Relaxed structures: In4GaP5

A uniaxial stress strained In4GaP5 along [100]. Positive strain is tensile. Indices refer to the conventional cell of the ordered crystal (I-4). On the cubic axes of the simpler crystal in which Ga and In aren't told apart, [100] is of the type <310>. The atoms and the rest of the lattice relaxed, so that the only stress is the imposed one.

In4GaP5 (I-4), relaxed in r2SCAN+D3(BJ)-ATM (our DFT code):
{"group": "I-4", "cell": {"a": 9.154, "c": 5.796}, "sites": [["Ga", "2d", 0, 0.5, 0.75], ["In", "8g", 0.101, 0.796, 0.2505], ["P", "2b", 0, 0, 0.5], ["P", "8g", 0.0936, 0.3094, 0.9836]]}

In4GaP5 (I-4), -1.5% uniaxial strain along [100], relaxed in HSE06 (our DFT code):
{"group": "C2", "cell": {"a": 12.881, "b": 5.849, "c": 9.048, "beta": 134.28}, "sites": [["Ga", "2b", 0, 0.2503, 0.5], ["In", "4c", 0.101, 0.7501, 0.3047], ["In", "4c", 0.2039, 0.2511, 0.103], ["P", "2a", 0, 0.4994, 0], ["P", "4c", 0.094, 0.0149, 0.7851], ["P", "4c", 0.191, 0.484, 0.5971]]}

In4GaP5 (I-4), -1.5% uniaxial strain along [100], relaxed in PBEsol (our DFT code):
{"group": "C2", "cell": {"a": 12.827, "b": 5.826, "c": 9.01, "beta": 134.28}, "sites": [["Ga", "2b", 0, 0.2504, 0.5], ["In", "4c", 0.1009, 0.7501, 0.3049], ["In", "4c", 0.2041, 0.2511, 0.1033], ["P", "2a", 0, 0.4994, 0], ["P", "4c", 0.0938, 0.0156, 0.7847], ["P", "4c", 0.1908, 0.4833, 0.597]]}

In4GaP5 (I-4), -1.5% uniaxial strain along [100], relaxed in r2SCAN (our DFT code):
{"group": "C2", "cell": {"a": 12.883, "b": 5.851, "c": 9.05, "beta": 134.28}, "sites": [["Ga", "2b", 0, 0.2503, 0.5], ["In", "4c", 0.101, 0.7501, 0.305], ["In", "4c", 0.2041, 0.2511, 0.1032], ["P", "2a", 0, 0.4994, 0], ["P", "4c", 0.0936, 0.0158, 0.7843], ["P", "4c", 0.1906, 0.4831, 0.597]]}

In4GaP5 (I-4), -1.5% uniaxial strain along [100], relaxed in r2SCAN+D3(BJ)-ATM (our DFT code):
{"group": "C2", "cell": {"a": 12.836, "b": 5.831, "c": 9.017, "beta": 134.27}, "sites": [["Ga", "2b", 0, 0.2503, 0.5], ["In", "4c", 0.101, 0.7501, 0.305], ["In", "4c", 0.2042, 0.2511, 0.1033], ["P", "2a", 0, 0.4994, 0], ["P", "4c", 0.0936, 0.0159, 0.7843], ["P", "4c", 0.1905, 0.483, 0.597]]}

In4GaP5 (I-4), -1.5% uniaxial strain along [100], relaxed in LDA (CP2K):
{"group": "C2", "cell": {"a": 12.745, "b": 5.788, "c": 8.953, "beta": 134.27}, "sites": [["Ga", "2b", 0, 0.2504, 0.5], ["In", "4c", 0.1009, 0.7503, 0.3049], ["In", "4c", 0.2042, 0.251, 0.1034], ["P", "2a", 0, 0.4993, 0], ["P", "4c", 0.0938, 0.0157, 0.7846], ["P", "4c", 0.1907, 0.4832, 0.5969]]}

In4GaP5 (I-4), -3% uniaxial strain along [100], relaxed in HSE06 (our DFT code):
{"group": "C2", "cell": {"a": 12.77, "b": 5.883, "c": 8.91, "beta": 133.52}, "sites": [["Ga", "2b", 0, 0.2506, 0.5], ["In", "4c", 0.101, 0.7506, 0.3047], ["In", "4c", 0.204, 0.2517, 0.1032], ["P", "2a", 0, 0.4989, 0], ["P", "4c", 0.0939, 0.0145, 0.7852], ["P", "4c", 0.1909, 0.4835, 0.5971]]}

In4GaP5 (I-4), -3% uniaxial strain along [100], relaxed in PBEsol (our DFT code):
{"group": "C2", "cell": {"a": 12.716, "b": 5.861, "c": 8.873, "beta": 133.51}, "sites": [["Ga", "2b", 0, 0.2507, 0.5], ["In", "4c", 0.1009, 0.7507, 0.3049], ["In", "4c", 0.2043, 0.2516, 0.1036], ["P", "2a", 0, 0.4988, 0], ["P", "4c", 0.0938, 0.0151, 0.7847], ["P", "4c", 0.1907, 0.4828, 0.597]]}

In4GaP5 (I-4), -3% uniaxial strain along [100], relaxed in r2SCAN (our DFT code):
{"group": "C2", "cell": {"a": 12.77, "b": 5.886, "c": 8.912, "beta": 133.51}, "sites": [["Ga", "2b", 0, 0.2506, 0.5], ["In", "4c", 0.101, 0.7506, 0.305], ["In", "4c", 0.2043, 0.2517, 0.1034], ["P", "2a", 0, 0.4989, 0], ["P", "4c", 0.0936, 0.0153, 0.7844], ["P", "4c", 0.1905, 0.4826, 0.5969]]}

In4GaP5 (I-4), -3% uniaxial strain along [100], relaxed in r2SCAN+D3(BJ)-ATM (our DFT code):
{"group": "C2", "cell": {"a": 12.723, "b": 5.866, "c": 8.88, "beta": 133.5}, "sites": [["Ga", "2b", 0, 0.2506, 0.5], ["In", "4c", 0.101, 0.7507, 0.305], ["In", "4c", 0.2043, 0.2516, 0.1036], ["P", "2a", 0, 0.4989, 0], ["P", "4c", 0.0936, 0.0154, 0.7844], ["P", "4c", 0.1904, 0.4825, 0.5969]]}

In4GaP5 (I-4), -3% uniaxial strain along [100], relaxed in LDA (CP2K):
{"group": "C2", "cell": {"a": 12.634, "b": 5.823, "c": 8.816, "beta": 133.5}, "sites": [["Ga", "2b", 0, 0.2507, 0.5], ["In", "4c", 0.1009, 0.7508, 0.3048], ["In", "4c", 0.2044, 0.2515, 0.1037], ["P", "2a", 0, 0.4987, 0], ["P", "4c", 0.0938, 0.0152, 0.7847], ["P", "4c", 0.1906, 0.4827, 0.5968]]}

In4GaP5 (I-4), -4.5% uniaxial strain along [100], relaxed in HSE06 (our DFT code):
{"group": "C2", "cell": {"a": 12.655, "b": 5.918, "c": 8.772, "beta": 132.71}, "sites": [["Ga", "2b", 0, 0.2509, 0.5], ["In", "4c", 0.101, 0.7511, 0.3047], ["In", "4c", 0.2041, 0.2522, 0.1034], ["P", "2a", 0, 0.4984, 0], ["P", "4c", 0.0939, 0.014, 0.7852], ["P", "4c", 0.1908, 0.4831, 0.5971]]}

In4GaP5 (I-4), -4.5% uniaxial strain along [100], relaxed in PBEsol (our DFT code):
{"group": "C2", "cell": {"a": 12.599, "b": 5.897, "c": 8.736, "beta": 132.67}, "sites": [["Ga", "2b", 0, 0.2509, 0.5], ["In", "4c", 0.1009, 0.7512, 0.3049], ["In", "4c", 0.2045, 0.2521, 0.1038], ["P", "2a", 0, 0.4983, 0], ["P", "4c", 0.0938, 0.0147, 0.7848], ["P", "4c", 0.1906, 0.4824, 0.597]]}

In4GaP5 (I-4), -4.5% uniaxial strain along [100], relaxed in r2SCAN (our DFT code):
{"group": "C2", "cell": {"a": 12.654, "b": 5.921, "c": 8.774, "beta": 132.68}, "sites": [["Ga", "2b", 0, 0.2508, 0.5], ["In", "4c", 0.101, 0.7511, 0.305], ["In", "4c", 0.2044, 0.2522, 0.1037], ["P", "2a", 0, 0.4984, 0], ["P", "4c", 0.0936, 0.0149, 0.7845], ["P", "4c", 0.1903, 0.4822, 0.5969]]}

In4GaP5 (I-4), -4.5% uniaxial strain along [100], relaxed in r2SCAN+D3(BJ)-ATM (our DFT code):
{"group": "C2", "cell": {"a": 12.607, "b": 5.902, "c": 8.742, "beta": 132.67}, "sites": [["Ga", "2b", 0, 0.2508, 0.5], ["In", "4c", 0.101, 0.7512, 0.305], ["In", "4c", 0.2045, 0.2521, 0.1038], ["P", "2a", 0, 0.4984, 0], ["P", "4c", 0.0936, 0.015, 0.7845], ["P", "4c", 0.1903, 0.4821, 0.5969]]}

In4GaP5 (I-4), -4.5% uniaxial strain along [100], relaxed in LDA (CP2K):
{"group": "C2", "cell": {"a": 12.52, "b": 5.859, "c": 8.68, "beta": 132.67}, "sites": [["Ga", "2b", 0, 0.251, 0.5], ["In", "4c", 0.1008, 0.7513, 0.3048], ["In", "4c", 0.2046, 0.252, 0.1041], ["P", "2a", 0, 0.4982, 0], ["P", "4c", 0.0938, 0.0148, 0.7848], ["P", "4c", 0.1905, 0.4823, 0.5968]]}

In4GaP5 (I-4), -4.5% uniaxial strain along [100], other dimensions held, relaxed in HSE06 (our DFT code):
{"group": "C2", "cell": {"a": 12.702, "b": 5.815, "c": 8.772, "beta": 133.68}, "sites": [["Ga", "2b", 0, 0.2515, 0.5], ["In", "4c", 0.101, 0.7522, 0.3049], ["In", "4c", 0.2043, 0.253, 0.1038], ["P", "2a", 0, 0.4974, 0], ["P", "4c", 0.0939, 0.0136, 0.7852], ["P", "4c", 0.1908, 0.4817, 0.597]]}

In4GaP5 (I-4), -4.5% uniaxial strain along [100], other dimensions held, relaxed in PBEsol (our DFT code):
{"group": "C2", "cell": {"a": 12.648, "b": 5.791, "c": 8.735, "beta": 133.68}, "sites": [["Ga", "2b", 0, 0.2516, 0.5], ["In", "4c", 0.1009, 0.7524, 0.3051], ["In", "4c", 0.2047, 0.2531, 0.1043], ["P", "2a", 0, 0.4972, 0], ["P", "4c", 0.0937, 0.0142, 0.7848], ["P", "4c", 0.1905, 0.4809, 0.5969]]}

In4GaP5 (I-4), -4.5% uniaxial strain along [100], other dimensions held, relaxed in r2SCAN (our DFT code):
{"group": "C2", "cell": {"a": 12.704, "b": 5.817, "c": 8.774, "beta": 133.68}, "sites": [["Ga", "2b", 0, 0.2514, 0.5], ["In", "4c", 0.1011, 0.7523, 0.3051], ["In", "4c", 0.2046, 0.2531, 0.1041], ["P", "2a", 0, 0.4974, 0], ["P", "4c", 0.0936, 0.0144, 0.7844], ["P", "4c", 0.1903, 0.4809, 0.5968]]}

In4GaP5 (I-4), -4.5% uniaxial strain along [100], other dimensions held, relaxed in r2SCAN+D3(BJ)-ATM (our DFT code):
{"group": "C2", "cell": {"a": 12.658, "b": 5.796, "c": 8.742, "beta": 133.68}, "sites": [["Ga", "2b", 0, 0.2515, 0.5], ["In", "4c", 0.101, 0.7524, 0.3051], ["In", "4c", 0.2047, 0.2531, 0.1042], ["P", "2a", 0, 0.4973, 0], ["P", "4c", 0.0936, 0.0145, 0.7845], ["P", "4c", 0.1903, 0.4807, 0.5968]]}

In4GaP5 (I-4), -4.5% uniaxial strain along [100], other dimensions held, relaxed in LDA (CP2K):
{"group": "C2", "cell": {"a": 12.568, "b": 5.754, "c": 8.68, "beta": 133.68}, "sites": [["Ga", "2b", 0, 0.2517, 0.5], ["In", "4c", 0.1009, 0.7525, 0.305], ["In", "4c", 0.2048, 0.2529, 0.1045], ["P", "2a", 0, 0.4971, 0], ["P", "4c", 0.0938, 0.0144, 0.7848], ["P", "4c", 0.1905, 0.4808, 0.5967]]}
